Relaxed structures: Ba2PdAu3Ga4

In Ba2PdAu3Ga4, every Au atom was replaced by Li, Cu, Ag or Hg. Each began in the structure of Ba2PdAu3Ga4, and the atoms and the lattice relaxed within its symmetry.

Ba2PdAu3Ga4 (P-4m2), relaxed in PBEsol:
{"group": "P-4m2", "cell": {"a": 4.571, "c": 10.399}, "sites": [["Au", "1b", 0.5, 0.5, 0], ["Au", "2g", 0, 0.5, 0.6298], ["Ba", "2g", 0, 0.5, 0.2483], ["Ga", "1c", 0.5, 0.5, 0.5], ["Ga", "1d", 0, 0, 0.5], ["Ga", "2g", 0, 0.5, 0.8848], ["Pd", "1a", 0, 0, 0]]}

Ba2PdAu3Ga4 (P-4m2), relaxed in r2SCAN+SOC:
{"group": "P-4m2", "cell": {"a": 4.617, "c": 10.442}, "sites": [["Au", "1b", 0.5, 0.5, 0], ["Au", "2g", 0, 0.5, 0.6282], ["Ba", "2g", 0, 0.5, 0.2485], ["Ga", "1c", 0.5, 0.5, 0.5], ["Ga", "1d", 0, 0, 0.5], ["Ga", "2g", 0, 0.5, 0.8863], ["Pd", "1a", 0, 0, 0]]}

Ba2PdAu3Ga4 (P-4m2), relaxed in HSE06:
{"group": "P-4m2", "cell": {"a": 4.622, "c": 10.614}, "sites": [["Au", "1b", 0.5, 0.5, 0], ["Au", "2g", 0, 0.5, 0.6304], ["Ba", "2g", 0, 0.5, 0.2484], ["Ga", "1c", 0.5, 0.5, 0.5], ["Ga", "1d", 0, 0, 0.5], ["Ga", "2g", 0, 0.5, 0.8877], ["Pd", "1a", 0, 0, 0]]}

Ba2PdAu3Ga4 (P-4m2), relaxed in HSE12s:
{"group": "P-4m2", "cell": {"a": 4.632, "c": 10.589}, "sites": [["Au", "1b", 0.5, 0.5, 0], ["Au", "2g", 0, 0.5, 0.6305], ["Ba", "2g", 0, 0.5, 0.2482], ["Ga", "1c", 0.5, 0.5, 0.5], ["Ga", "1d", 0, 0, 0.5], ["Ga", "2g", 0, 0.5, 0.8883], ["Pd", "1a", 0, 0, 0]]}

Ba2PdLi3Ga4 (P-4m2), unstable to distortion according to a learned potential, relaxed in PBEsol:
{"group": "P-4m2", "cell": {"a": 4.432, "c": 11.328}, "sites": [["Ba", "2g", 0, 0.5, 0.2437], ["Ga", "1c", 0.5, 0.5, 0.5], ["Ga", "1d", 0, 0, 0.5], ["Ga", "2g", 0, 0.5, 0.8951], ["Li", "1b", 0.5, 0.5, 0], ["Li", "2g", 0, 0.5, 0.6328], ["Pd", "1a", 0, 0, 0]]}

Ba2PdLi3Ga4 (P-4m2), unstable to distortion according to a learned potential, relaxed in r2SCAN+SOC:
{"group": "P-4m2", "cell": {"a": 4.489, "c": 11.513}, "sites": [["Ba", "2g", 0, 0.5, 0.2442], ["Ga", "1c", 0.5, 0.5, 0.5], ["Ga", "1d", 0, 0, 0.5], ["Ga", "2g", 0, 0.5, 0.8997], ["Li", "1b", 0.5, 0.5, 0], ["Li", "2g", 0, 0.5, 0.6281], ["Pd", "1a", 0, 0, 0]]}

Ba2PdLi3Ga4 (P-4m2), unstable to distortion according to a learned potential, relaxed in HSE12s:
{"group": "P-4m2", "cell": {"a": 4.528, "c": 11.543}, "sites": [["Ba", "2g", 0, 0.5, 0.243], ["Ga", "1c", 0.5, 0.5, 0.5], ["Ga", "1d", 0, 0, 0.5], ["Ga", "2g", 0, 0.5, 0.9034], ["Li", "1b", 0.5, 0.5, 0], ["Li", "2g", 0, 0.5, 0.6336], ["Pd", "1a", 0, 0, 0]]}

Ba2PdCu3Ga4 (P-4m2), relaxed in PBEsol:
{"group": "P-4m2", "cell": {"a": 4.38, "c": 10.414}, "sites": [["Ba", "2g", 0, 0.5, 0.2494], ["Cu", "1b", 0.5, 0.5, 0], ["Cu", "2g", 0, 0.5, 0.6241], ["Ga", "1c", 0.5, 0.5, 0.5], ["Ga", "1d", 0, 0, 0.5], ["Ga", "2g", 0, 0.5, 0.8834], ["Pd", "1a", 0, 0, 0]]}

Ba2PdCu3Ga4 (P-4m2), relaxed in r2SCAN+SOC:
{"group": "P-4m2", "cell": {"a": 4.377, "c": 11.038}, "sites": [["Ba", "2g", 0, 0.5, 0.2512], ["Cu", "1b", 0.5, 0.5, 0], ["Cu", "2g", 0, 0.5, 0.6113], ["Ga", "1c", 0.5, 0.5, 0.5], ["Ga", "1d", 0, 0, 0.5], ["Ga", "2g", 0, 0.5, 0.8919], ["Pd", "1a", 0, 0, 0]]}

Ba2PdCu3Ga4 (P-4m2), relaxed in HSE12s:
{"group": "P-4m2", "cell": {"a": 4.431, "c": 11.108}, "sites": [["Ba", "2g", 0, 0.5, 0.2489], ["Cu", "1b", 0.5, 0.5, 0], ["Cu", "2g", 0, 0.5, 0.6165], ["Ga", "1c", 0.5, 0.5, 0.5], ["Ga", "1d", 0, 0, 0.5], ["Ga", "2g", 0, 0.5, 0.8953], ["Pd", "1a", 0, 0, 0]]}

Ba2PdAg3Ga4 (P-4m2), relaxed in PBEsol:
{"group": "P-4m2", "cell": {"a": 4.563, "c": 10.606}, "sites": [["Ag", "1b", 0.5, 0.5, 0], ["Ag", "2g", 0, 0.5, 0.6324], ["Ba", "2g", 0, 0.5, 0.2478], ["Ga", "1c", 0.5, 0.5, 0.5], ["Ga", "1d", 0, 0, 0.5], ["Ga", "2g", 0, 0.5, 0.8872], ["Pd", "1a", 0, 0, 0]]}

Ba2PdAg3Ga4 (P-4m2), relaxed in r2SCAN+SOC:
{"group": "P-4m2", "cell": {"a": 4.623, "c": 10.726}, "sites": [["Ag", "1b", 0.5, 0.5, 0], ["Ag", "2g", 0, 0.5, 0.6311], ["Ba", "2g", 0, 0.5, 0.2476], ["Ga", "1c", 0.5, 0.5, 0.5], ["Ga", "1d", 0, 0, 0.5], ["Ga", "2g", 0, 0.5, 0.8905], ["Pd", "1a", 0, 0, 0]]}

Ba2PdAg3Ga4 (P-4m2), relaxed in HSE12s:
{"group": "P-4m2", "cell": {"a": 4.631, "c": 10.982}, "sites": [["Ag", "1b", 0.5, 0.5, 0], ["Ag", "2g", 0, 0.5, 0.6344], ["Ba", "2g", 0, 0.5, 0.2467], ["Ga", "1c", 0.5, 0.5, 0.5], ["Ga", "1d", 0, 0, 0.5], ["Ga", "2g", 0, 0.5, 0.8929], ["Pd", "1a", 0, 0, 0]]}

Ba2PdHg3Ga4 (P-4m2), relaxed in PBEsol:
{"group": "P-4m2", "cell": {"a": 4.691, "c": 10.682}, "sites": [["Ba", "2g", 0, 0.5, 0.2449], ["Ga", "1c", 0.5, 0.5, 0.5], ["Ga", "1d", 0, 0, 0.5], ["Ga", "2g", 0, 0.5, 0.8905], ["Hg", "1b", 0.5, 0.5, 0], ["Hg", "2g", 0, 0.5, 0.6365], ["Pd", "1a", 0, 0, 0]]}

Ba2PdHg3Ga4 (P-4m2), relaxed in r2SCAN+SOC:
{"group": "P-4m2", "cell": {"a": 4.716, "c": 10.808}, "sites": [["Ba", "2g", 0, 0.5, 0.2459], ["Ga", "1c", 0.5, 0.5, 0.5], ["Ga", "1d", 0, 0, 0.5], ["Ga", "2g", 0, 0.5, 0.8908], ["Hg", "1b", 0.5, 0.5, 0], ["Hg", "2g", 0, 0.5, 0.6353], ["Pd", "1a", 0, 0, 0]]}

Ba2PdHg3Ga4 (P-4m2), relaxed in HSE06:
{"group": "P-4m2", "cell": {"a": 4.752, "c": 10.874}, "sites": [["Ba", "2g", 0, 0.5, 0.2448], ["Ga", "1c", 0.5, 0.5, 0.5], ["Ga", "1d", 0, 0, 0.5], ["Ga", "2g", 0, 0.5, 0.893], ["Hg", "1b", 0.5, 0.5, 0], ["Hg", "2g", 0, 0.5, 0.6377], ["Pd", "1a", 0, 0, 0]]}

Ba2PdHg3Ga4 (P-4m2), relaxed in HSE12s:
{"group": "P-4m2", "cell": {"a": 4.759, "c": 10.886}, "sites": [["Ba", "2g", 0, 0.5, 0.2446], ["Ga", "1c", 0.5, 0.5, 0.5], ["Ga", "1d", 0, 0, 0.5], ["Ga", "2g", 0, 0.5, 0.8935], ["Hg", "1b", 0.5, 0.5, 0], ["Hg", "2g", 0, 0.5, 0.6381], ["Pd", "1a", 0, 0, 0]]}

Ba2PdHg3Ga4 (P-4m2), held on the lattice of Ba2PdAu3Ga4, relaxed in r2SCAN:
{"group": "P-4m2", "cell": {"a": 4.61, "c": 10.554}, "sites": [["Ba", "2g", 0, 0.5, 0.2471], ["Ga", "1c", 0.5, 0.5, 0.5], ["Ga", "1d", 0, 0, 0.5], ["Ga", "2g", 0, 0.5, 0.8878], ["Hg", "1b", 0.5, 0.5, 0], ["Hg", "2g", 0, 0.5, 0.6359], ["Pd", "1a", 0, 0, 0]]}

Ba2PdHg3Ga4 (P-4m2), held on the lattice of Ba2PdAu3Ga4, relaxed in PBEsol:
{"group": "P-4m2", "cell": {"a": 4.571, "c": 10.399}, "sites": [["Ba", "2g", 0, 0.5, 0.2473], ["Ga", "1c", 0.5, 0.5, 0.5], ["Ga", "1d", 0, 0, 0.5], ["Ga", "2g", 0, 0.5, 0.8867], ["Hg", "1b", 0.5, 0.5, 0], ["Hg", "2g", 0, 0.5, 0.6358], ["Pd", "1a", 0, 0, 0]]}

Ba2PdHg3Ga4 (P-4m2), held on the lattice of Ba2PdAu3Ga4, relaxed in r2SCAN+SOC:
{"group": "P-4m2", "cell": {"a": 4.617, "c": 10.442}, "sites": [["Ba", "2g", 0, 0.5, 0.2481], ["Ga", "1c", 0.5, 0.5, 0.5], ["Ga", "1d", 0, 0, 0.5], ["Ga", "2g", 0, 0.5, 0.8876], ["Hg", "1b", 0.5, 0.5, 0], ["Hg", "2g", 0, 0.5, 0.6347], ["Pd", "1a", 0, 0, 0]]}

Ba2PdHg3Ga4 (P-4m2), held on the lattice of Ba2PdAu3Ga4, relaxed in HSE12s:
{"group": "P-4m2", "cell": {"a": 4.632, "c": 10.589}, "sites": [["Ba", "2g", 0, 0.5, 0.2467], ["Ga", "1c", 0.5, 0.5, 0.5], ["Ga", "1d", 0, 0, 0.5], ["Ga", "2g", 0, 0.5, 0.8894], ["Hg", "1b", 0.5, 0.5, 0], ["Hg", "2g", 0, 0.5, 0.6375], ["Pd", "1a", 0, 0, 0]]}
